Relaxed structures: HfCo2Si

Films of HfCo2Si with (110) faces were cut to different thicknesses. Each has the bulk's composition, and bare surfaces. Indices refer to the conventional cell of the ordered crystal (P4/mmm). The in-plane lattice was held at the bulk's, and all atoms relaxed.

The (110) surface of HfCo2Si (P4/mmm), 3.9 Å film, relaxed in PBEsol (GPAW):
8
Lattice="6.4926 0 0 0 3.9394 0 0 0 14.9631" pbc="T T F"
Si 0 0 6.325
Hf 3.246 0 6.345
Co 1.371 1.97 6.705
Co 5.122 1.97 6.705
Co 1.371 0 8.258
Co 5.122 0 8.258
Si 0 1.97 8.638
Hf 3.246 1.97 8.619

The (110) surface of HfCo2Si (P4/mmm), 5.9 Å film, relaxed in PBEsol (GPAW):
12
Lattice="6.4926 0 0 0 3.9394 0 0 0 16.9261" pbc="T T F"
Hf 3.246 0 6.213
Si 0 0 6.44
Co 1.344 1.97 6.637
Co 5.149 1.97 6.637
Co 1.437 0 8.463
Co 5.056 0 8.463
Si 0 1.97 8.463
Hf 3.246 1.97 8.463
Co 1.344 1.97 10.289
Co 5.149 1.97 10.289
Si 0 0 10.486
Hf 3.246 0 10.713

The (110) surface of HfCo2Si (P4/mmm), 7.9 Å film, relaxed in PBEsol (GPAW):
16
Lattice="6.4926 0 0 0 3.9394 0 0 0 18.8892" pbc="T T F"
Hf 3.246 0 6.183
Si 0 0 6.406
Co 1.311 1.97 6.655
Co 5.181 1.97 6.655
Co 1.385 0 8.437
Co 5.107 0 8.437
Hf 3.246 1.97 8.372
Si 0 1.97 8.545
Si 0 0 10.344
Hf 3.246 0 10.518
Co 1.385 1.97 10.452
Co 5.107 1.97 10.452
Co 1.311 0 12.234
Co 5.181 0 12.234
Si 0 1.97 12.483
Hf 3.246 1.97 12.707
